Relaxed structures: CaCoO3

Hydrostatic pressure was applied to CaCoO3. The atoms and the lattice relaxed at each pressure.

CaCoO3 (Pm-3m), spin-polarized, unstable to distortion according to a learned potential, relaxed in PBEsol (VASP):
{"group": "Pm-3m", "cell": {"a": 3.704}, "sites": [["Ca", "1a", 0, 0, 0], ["Co", "1b", 0.5, 0.5, 0.5], ["O", "3c", 0, 0.5, 0.5]]}

CaCoO3 (started in Pm-3m), at 4 GPa, spin-polarized, relaxed in PBEsol (VASP):
{"group": "P4/mmm", "cell": {"a": 3.677, "c": 3.679}, "sites": [["Ca", "1b", 0, 0, 0.5], ["Co", "1c", 0.5, 0.5, 0], ["O", "1d", 0.5, 0.5, 0.5], ["O", "2f", 0, 0.5, 0]]}

CaCoO3 (Pm-3m), at 8 GPa, spin-polarized, relaxed in PBEsol (VASP):
{"group": "Pm-3m", "cell": {"a": 3.655}, "sites": [["Ca", "1a", 0, 0, 0], ["Co", "1b", 0.5, 0.5, 0.5], ["O", "3c", 0, 0.5, 0.5]]}

CaCoO3 (started in Pm-3m), at 12 GPa, spin-polarized, relaxed in PBEsol (VASP):
{"group": "P4/mmm", "cell": {"a": 3.634, "c": 3.632}, "sites": [["Ca", "1b", 0, 0, 0.5], ["Co", "1c", 0.5, 0.5, 0], ["O", "1d", 0.5, 0.5, 0.5], ["O", "2f", 0, 0.5, 0]]}
